Relaxed structures: Fe5B2Si

In Fe5B2Si, one B atom in 8 was replaced by C or Al. All runs used one cell of 32 atoms, in which the atoms and the lattice relaxed.

Fe5B2Si (started in I4/mcm), spin-polarized, relaxed in r2SCAN+rVV10:
{"group": "Fmmm", "cell": {"a": 7.822, "b": 7.823, "c": 10.224}, "sites": [["B", "8g", 0.1181, 0, 0], ["B", "8h", 0, 0.1181, 0.5], ["Fe", "8e", 0.25, 0.25, 0], ["Fe", "16m", 0, 0.1681, 0.1382], ["Fe", "16n", 0.1682, 0, 0.3618], ["Si", "8f", 0.25, 0.25, 0.25]]}

Fe5B2Si (started in I4/mcm), spin-polarized, relaxed in HSE06:
{"group": "Fmmm", "cell": {"a": 7.939, "b": 7.944, "c": 10.395}, "sites": [["B", "8g", 0.1128, 0, 0], ["B", "8h", 0, 0.1128, 0.5], ["Fe", "8e", 0.25, 0.25, 0], ["Fe", "16m", 0, 0.1688, 0.1404], ["Fe", "16n", 0.169, 0, 0.3596], ["Si", "8f", 0.25, 0.25, 0.25]]}

C substituting for B in Fe5B2Si (I4/mcm), 1 in 8, spin-polarized, relaxed in r2SCAN:
{"group": "Cmm2", "cell": {"a": 7.832, "b": 10.282, "c": 7.819}, "sites": [["B", "2a", 0, 0, 0.632], ["B", "2a", 0, 0, 0.8681], ["B", "2b", 0, 0.5, 0.3623], ["B", "4d", 0.1172, 0, 0.2499], ["B", "4d", 0.1177, 0.5, 0.7494], ["C", "2b", 0, 0.5, 0.1447], ["Fe", "4d", 0.2478, 0.5, 0.001], ["Fe", "4d", 0.2493, 0.5, 0.4991], ["Fe", "4e", 0, 0.1371, 0.0806], ["Fe", "4e", 0, 0.1376, 0.4183], ["Fe", "4e", 0, 0.3619, 0.5822], ["Fe", "4e", 0, 0.3628, 0.9209], ["Fe", "8f", 0.1676, 0.3608, 0.2487], ["Fe", "8f", 0.1685, 0.1374, 0.7498], ["Si", "4c", 0.25, 0.25, 0.4998], ["Si", "4c", 0.25, 0.25, 0.9983]]}

C substituting for B in Fe5B2Si (I4/mcm), 1 in 8, spin-polarized, relaxed in r2SCAN+rVV10:
{"group": "Cmm2", "cell": {"a": 7.814, "b": 10.248, "c": 7.8}, "sites": [["B", "2a", 0, 0, 0.6316], ["B", "2a", 0, 0, 0.8685], ["B", "2b", 0, 0.5, 0.363], ["B", "4d", 0.1176, 0, 0.2499], ["B", "4d", 0.1181, 0.5, 0.7495], ["C", "2b", 0, 0.5, 0.1438], ["Fe", "4d", 0.248, 0.5, 0.0009], ["Fe", "4d", 0.2494, 0.5, 0.4992], ["Fe", "4e", 0, 0.1374, 0.0808], ["Fe", "4e", 0, 0.1379, 0.418], ["Fe", "4e", 0, 0.3617, 0.5826], ["Fe", "4e", 0, 0.3626, 0.9209], ["Fe", "8f", 0.1673, 0.3607, 0.2486], ["Fe", "8f", 0.1682, 0.1376, 0.7497], ["Si", "4c", 0.25, 0.25, 0.4997], ["Si", "4c", 0.25, 0.25, 0.9983]]}

Al substituting for B in Fe5B2Si (I4/mcm), 1 in 8, spin-polarized, relaxed in r2SCAN:
{"group": "Cmm2", "cell": {"a": 7.923, "b": 10.196, "c": 8.056}, "sites": [["Al", "2b", 0, 0.5, 0.1121], ["B", "2a", 0, 0, 0.6334], ["B", "2a", 0, 0, 0.8638], ["B", "2b", 0, 0.5, 0.3795], ["B", "4d", 0.1161, 0, 0.2517], ["B", "4d", 0.1174, 0.5, 0.7491], ["Fe", "4d", 0.2347, 0, 0.9946], ["Fe", "4d", 0.2475, 0, 0.5031], ["Fe", "4e", 0, 0.1393, 0.4197], ["Fe", "4e", 0, 0.1407, 0.0857], ["Fe", "4e", 0, 0.3482, 0.8897], ["Fe", "4e", 0, 0.3622, 0.5778], ["Fe", "8f", 0.1704, 0.1381, 0.7508], ["Fe", "8f", 0.1808, 0.3594, 0.2611], ["Si", "4c", 0.25, 0.25, 0.0029], ["Si", "4c", 0.25, 0.25, 0.5076]]}

Al substituting for B in Fe5B2Si (I4/mcm), 1 in 8, spin-polarized, relaxed in r2SCAN+rVV10:
{"group": "Cmm2", "cell": {"a": 7.903, "b": 10.165, "c": 8.035}, "sites": [["Al", "2b", 0, 0.5, 0.1115], ["B", "2a", 0, 0, 0.633], ["B", "2a", 0, 0, 0.8645], ["B", "2b", 0, 0.5, 0.3794], ["B", "4d", 0.1166, 0, 0.2517], ["B", "4d", 0.1178, 0.5, 0.7492], ["Fe", "4d", 0.2347, 0, 0.9945], ["Fe", "4d", 0.2476, 0, 0.5031], ["Fe", "4e", 0, 0.1395, 0.4195], ["Fe", "4e", 0, 0.1409, 0.0863], ["Fe", "4e", 0, 0.3478, 0.8894], ["Fe", "4e", 0, 0.3621, 0.578], ["Fe", "8f", 0.1701, 0.1384, 0.7508], ["Fe", "8f", 0.1802, 0.3592, 0.261], ["Si", "4c", 0.25, 0.25, 0.003], ["Si", "4c", 0.25, 0.25, 0.5075]]}

Al substituting for B in Fe5B2Si (I4/mcm), 1 in 8, spin-polarized, relaxed in HSE06:
{"group": "Cmm2", "cell": {"a": 8.056, "b": 10.379, "c": 8.094}, "sites": [["Al", "2b", 0, 0.5, 0.1132], ["B", "2a", 0, 0, 0.6371], ["B", "2a", 0, 0, 0.857], ["B", "2b", 0, 0.5, 0.3795], ["B", "4d", 0.1114, 0.5, 0.751], ["B", "4d", 0.1114, 0, 0.2519], ["Fe", "4d", 0.2346, 0, 0.995], ["Fe", "4d", 0.2473, 0, 0.5037], ["Fe", "4e", 0, 0.1408, 0.4217], ["Fe", "4e", 0, 0.1415, 0.0814], ["Fe", "4e", 0, 0.3443, 0.8926], ["Fe", "4e", 0, 0.3613, 0.5766], ["Fe", "8f", 0.1696, 0.1402, 0.7516], ["Fe", "8f", 0.1792, 0.3582, 0.2592], ["Si", "4c", 0.25, 0.25, 0.0041], ["Si", "4c", 0.25, 0.25, 0.5069]]}
